Relaxed structures: Pt4AuZn10

One point defect at a time was put into Pt4AuZn10: Au-on-Pt antisite (site 1 of 2); Au-on-Pt antisite (site 2 of 2); Zn interstitial. The perfect cell has 45 atoms. Its lattice was held, and the atoms relaxed.

Pt4AuZn10 (C2/m), relaxed in r2SCAN:
{"group": "C2/m", "cell": {"a": 7.277, "b": 4.202, "c": 17.189, "beta": 98.11}, "sites": [["Au", "2a", 0, 0, 0], ["Pt", "4i", 0.0982, 0.5, 0.7962], ["Pt", "4i", 0.1991, 0, 0.599], ["Zn", "4i", 0.0481, 0.5, 0.6462], ["Zn", "4i", 0.0529, 0, 0.1571], ["Zn", "4i", 0.1481, 0.5, 0.9438], ["Zn", "4i", 0.1502, 0, 0.4495], ["Zn", "4i", 0.2491, 0, 0.7488]]}

Pt4AuZn10 (C2/m), relaxed in PBEsol:
{"group": "C2/m", "cell": {"a": 7.249, "b": 4.185, "c": 17.1, "beta": 98.12}, "sites": [["Au", "2a", 0, 0, 0], ["Pt", "4i", 0.0985, 0.5, 0.7962], ["Pt", "4i", 0.1993, 0, 0.5991], ["Zn", "4i", 0.0481, 0.5, 0.6461], ["Zn", "4i", 0.0525, 0, 0.1566], ["Zn", "4i", 0.1482, 0.5, 0.9442], ["Zn", "4i", 0.15, 0, 0.4494], ["Zn", "4i", 0.2495, 0, 0.7491]]}

A neutral Au-on-Pt antisite (site 1 of 2) in Pt4AuZn10 (C2/m), 45-atom cell, relaxed in r2SCAN:
45
Lattice="0 7.2773 0 6.3023 -3.6387 0 -2.1008 -1.2129 -17.0173" pbc="T T T"
Au 2.098 -1.214 -17.005
Au -0.002 2.425 -17.011
Au 4.2 2.425 -17.011
Zn 4.2 -2.428 -16.062
Zn 2.098 1.213 -16.062
Zn -0.005 4.849 -16.065
Zn 0.002 2.426 -14.353
Zn 4.203 2.428 -14.353
Zn 2.104 -1.211 -14.349
Pt 4.202 -2.425 -13.555
Pt 2.101 1.213 -13.555
Pt 0.001 4.852 -13.559
Zn -0.001 0 -12.762
Zn 4.203 0.001 -12.765
Zn 2.1 3.638 -12.762
Zn 4.203 -2.427 -11.011
Zn 2.1 1.214 -11.011
Zn 0 4.851 -11.014
Pt -0.003 0 -10.216
Pt 4.204 0.001 -10.219
Pt 2.099 3.636 -10.216
Zn 2.1 -1.213 -9.452
Zn -0.001 2.425 -9.38
Zn 4.2 2.425 -9.38
Zn -0.055 0.036 -7.693
Zn 4.261 0.035 -7.694
Zn 2.104 3.573 -7.693
Au 2.103 -1.211 -6.831
Pt 0.002 2.428 -6.823
Pt 4.204 2.426 -6.823
Zn 4.258 -2.457 -5.972
Zn 2.102 1.277 -5.972
Zn -0.051 4.822 -5.971
Zn 0.002 2.426 -4.262
Zn 4.203 2.427 -4.262
Zn 2.1 -1.213 -4.203
Pt 4.201 -2.425 -3.444
Pt 2.101 1.212 -3.444
Pt -0.002 4.851 -3.442
Zn -0.004 0 -2.652
Zn 2.099 3.635 -2.652
Zn 4.201 0 -2.649
Zn 4.203 -2.426 -0.935
Zn 2.101 1.214 -0.935
Zn -0.003 4.85 -0.933

A neutral Au-on-Pt antisite (site 1 of 2) in Pt4AuZn10 (C2/m), 45-atom cell, relaxed in PBEsol:
45
Lattice="0 7.2486 0 6.2775 -3.6243 0 -2.0925 -1.2081 -16.9282" pbc="T T T"
Au 2.09 -1.209 -16.918
Au -0.001 2.416 -16.923
Au 4.184 2.416 -16.923
Zn 4.185 -2.418 -15.986
Zn 2.091 1.209 -15.986
Zn -0.004 4.83 -15.988
Zn 2.096 -1.206 -14.28
Zn 0.002 2.416 -14.284
Zn 4.186 2.418 -14.284
Pt 4.186 -2.416 -13.485
Pt 2.094 1.209 -13.485
Pt 0.002 4.833 -13.489
Zn 0 0 -12.7
Zn 4.187 0.001 -12.703
Zn 2.092 3.624 -12.7
Zn 4.184 -2.417 -10.951
Zn 2.091 1.207 -10.951
Zn 0 4.832 -10.954
Pt -0.004 0 -10.164
Pt 4.187 0.001 -10.166
Pt 2.09 3.62 -10.164
Zn 2.091 -1.209 -9.398
Zn -0.002 2.415 -9.331
Zn 4.183 2.415 -9.331
Zn -0.05 0.032 -7.648
Zn 4.239 0.031 -7.65
Zn 2.095 3.565 -7.648
Au 2.095 -1.207 -6.793
Pt 0.002 2.418 -6.786
Pt 4.188 2.417 -6.786
Zn 4.235 -2.444 -5.945
Zn 2.094 1.265 -5.945
Zn -0.045 4.806 -5.945
Zn 2.092 -1.208 -4.18
Zn 0.001 2.416 -4.235
Zn 4.185 2.417 -4.235
Pt 4.185 -2.417 -3.425
Pt 2.092 1.208 -3.425
Pt -0.003 4.831 -3.424
Zn -0.003 0 -2.634
Zn 4.183 -0.001 -2.63
Zn 2.091 3.622 -2.634
Zn 4.186 -2.417 -0.923
Zn 2.093 1.209 -0.923
Zn -0.003 4.831 -0.921

A neutral Au-on-Pt antisite (site 2 of 2) in Pt4AuZn10 (C2/m), 45-atom cell, relaxed in r2SCAN:
45
Lattice="0 7.2773 0 6.3023 -3.6387 0 -2.1008 -1.2129 -17.0173" pbc="T T T"
Zn 4.199 -2.425 -16.071
Zn 2.101 1.213 -16.148
Zn -0.001 4.849 -16.071
Zn 2.103 -1.277 -14.4
Zn -0.054 2.459 -14.4
Zn 4.26 2.46 -14.399
Pt 4.202 -2.425 -13.551
Au 2.101 1.213 -13.565
Pt 0.001 4.852 -13.551
Zn -0.051 -0.029 -12.701
Zn 4.251 -0.029 -12.702
Zn 2.1 3.696 -12.702
Zn 4.201 -2.426 -10.992
Zn 0 4.851 -10.992
Zn 2.099 1.212 -10.945
Pt -0.003 -0.002 -10.169
Pt 4.2 0 -10.171
Pt 2.099 3.637 -10.171
Zn 2.099 -1.216 -9.358
Zn -0.004 2.426 -9.358
Zn 4.201 2.425 -9.355
Zn -0.001 0 -7.628
Zn 4.203 0.001 -7.63
Zn 2.102 3.64 -7.63
Pt 2.102 -1.213 -6.818
Pt 0.001 2.426 -6.818
Pt 4.202 2.426 -6.815
Zn 4.202 -2.424 -6.015
Zn 2.1 1.212 -6.02
Zn 0.001 4.851 -6.015
Zn 2.102 -1.213 -4.275
Zn 0 2.427 -4.275
Zn 4.204 2.427 -4.272
Pt 4.202 -2.425 -3.47
Pt 2.101 1.213 -3.476
Pt 0.001 4.852 -3.47
Zn 0 0 -2.675
Zn 4.199 0 -2.674
Zn 2.1 3.637 -2.674
Zn 4.203 -2.427 -0.96
Zn 2.105 1.215 -0.966
Zn -0.001 4.853 -0.96
Au 0.008 0.005 -0.02
Au 4.2 -0.007 -0.019
Au 2.094 3.641 -0.019

A neutral Au-on-Pt antisite (site 2 of 2) in Pt4AuZn10 (C2/m), 45-atom cell, relaxed in PBEsol:
45
Lattice="0 7.2486 0 6.2775 -3.6243 0 -2.0925 -1.2081 -16.9282" pbc="T T T"
Zn 2.092 1.208 -16.069
Zn 4.183 -2.416 -15.993
Zn -0.001 4.83 -15.993
Zn 2.094 -1.267 -14.327
Zn -0.05 2.447 -14.327
Zn 4.239 2.448 -14.325
Pt 4.186 -2.415 -13.479
Au 2.093 1.209 -13.497
Pt 0.001 4.833 -13.479
Zn -0.044 -0.026 -12.643
Zn 4.229 -0.025 -12.644
Zn 2.093 3.675 -12.644
Zn 4.184 -2.416 -10.933
Zn 2.091 1.207 -10.891
Zn 0 4.832 -10.933
Pt -0.003 -0.002 -10.119
Pt 4.184 -0.001 -10.121
Pt 2.092 3.624 -10.121
Zn 2.092 -1.21 -9.312
Zn -0.002 2.416 -9.312
Zn 4.184 2.415 -9.31
Zn 0 0 -7.586
Zn 4.187 0.001 -7.589
Zn 2.094 3.626 -7.589
Pt 2.094 -1.208 -6.781
Pt 0.001 2.417 -6.781
Pt 4.186 2.417 -6.778
Zn 4.186 -2.415 -5.985
Zn 2.092 1.208 -5.99
Zn 0.002 4.833 -5.985
Zn 2.093 -1.209 -4.247
Zn -0.001 2.417 -4.247
Zn 4.186 2.417 -4.245
Pt 2.092 1.208 -3.456
Pt 4.185 -2.416 -3.45
Pt 0 4.832 -3.45
Zn 0 0 -2.655
Zn 4.182 0 -2.654
Zn 2.091 3.622 -2.654
Zn 2.098 1.211 -0.953
Zn 4.185 -2.421 -0.946
Zn -0.004 4.835 -0.946
Au 0.009 0.005 -0.019
Au 4.183 -0.009 -0.019
Au 2.084 3.627 -0.019

A neutral Zn interstitial in Pt4AuZn10 (C2/m), 45-atom cell, relaxed in r2SCAN:
46
Lattice="0 7.2773 0 6.3023 -3.6387 0 -2.1008 -1.2129 -17.0173" pbc="T T T"
Au 2.15 -1.175 -16.981
Au 0.054 2.456 -16.981
Zn 4.249 -2.411 -16.057
Zn 0.036 4.891 -16.056
Zn 2.16 1.251 -16.039
Zn 4.257 2.453 -14.677
Zn 2.16 -1.179 -14.303
Zn 0.062 2.452 -14.303
Pt 4.259 -2.569 -13.532
Pt 2.309 1.328 -13.515
Pt -0.091 4.966 -13.533
Zn 4.262 -0.17 -12.816
Zn 0.224 0.124 -12.826
Zn 1.986 3.768 -12.817
Zn 4.252 2.452 -11.889
Zn 4.241 -2.218 -10.975
Zn 1.986 1.142 -10.963
Zn 0.203 4.774 -10.976
Pt -0.092 -0.059 -10.27
Pt 4.245 0.171 -10.254
Pt 2.275 3.584 -10.254
Zn 2.139 -1.192 -9.439
Zn 0.042 2.44 -9.439
Zn 4.245 2.446 -9.136
Zn 0.026 0.012 -7.705
Zn 4.242 0.042 -7.688
Zn 2.163 3.649 -7.688
Pt 2.137 -1.19 -6.885
Pt 0.042 2.443 -6.886
Pt 4.248 2.449 -6.685
Zn 4.239 -2.36 -6.035
Zn 2.112 1.218 -6.033
Zn 0.077 4.847 -6.032
Zn 2.128 -1.176 -4.332
Zn 0.039 2.444 -4.33
Zn 4.247 2.463 -4.167
Pt 4.222 -2.363 -3.485
Pt 2.136 1.242 -3.484
Pt 0.055 4.853 -3.485
Zn 0.029 0.025 -2.785
Zn 4.238 0.041 -2.648
Zn 2.146 3.666 -2.649
Zn 4.201 -2.357 -0.974
Zn 2.197 1.274 -0.97
Zn 0.055 4.82 -0.973
Au 0.043 0.027 -0.191

A neutral Zn interstitial in Pt4AuZn10 (C2/m), 45-atom cell, relaxed in PBEsol:
46
Lattice="0 7.2486 0 6.2775 -3.6243 0 -2.0925 -1.2081 -16.9282" pbc="T T T"
Au 2.145 -1.17 -16.879
Au 0.056 2.445 -16.883
Zn 4.237 -2.411 -15.98
Zn 2.158 1.251 -15.958
Zn 0.031 4.876 -15.981
Zn 4.236 2.442 -14.623
Zn 2.149 -1.177 -14.222
Zn 0.06 2.441 -14.224
Pt 4.239 -2.575 -13.459
Pt -0.106 4.952 -13.461
Pt 2.311 1.328 -13.439
Zn 4.244 -0.182 -12.753
Zn 0.23 0.128 -12.764
Zn 1.968 3.757 -12.756
Zn 4.233 2.44 -11.826
Zn 4.222 -2.2 -10.916
Zn 1.967 1.131 -10.903
Zn 0.208 4.749 -10.917
Pt -0.107 -0.066 -10.221
Pt 4.226 0.185 -10.205
Pt 2.276 3.561 -10.207
Zn 2.127 -1.189 -9.405
Zn 0.039 2.43 -9.403
Zn 4.225 2.436 -9.067
Zn 0.018 0.011 -7.663
Zn 4.228 0.053 -7.646
Zn 2.159 3.634 -7.648
Pt 2.132 -1.181 -6.862
Pt 0.041 2.435 -6.858
Pt 4.232 2.442 -6.623
Zn 4.221 -2.342 -6.004
Zn 2.098 1.212 -6.005
Zn 0.085 4.827 -6.007
Zn 2.12 -1.17 -4.315
Zn 0.042 2.434 -4.312
Zn 4.236 2.455 -4.117
Pt 4.204 -2.347 -3.466
Pt 2.132 1.237 -3.464
Pt 0.06 4.828 -3.466
Zn 0.03 0.027 -2.789
Zn 4.225 0.044 -2.618
Zn 2.143 3.649 -2.624
Zn 4.18 -2.343 -0.96
Zn 2.194 1.268 -0.957
Zn 0.057 4.794 -0.96
Au 0.042 0.026 -0.212
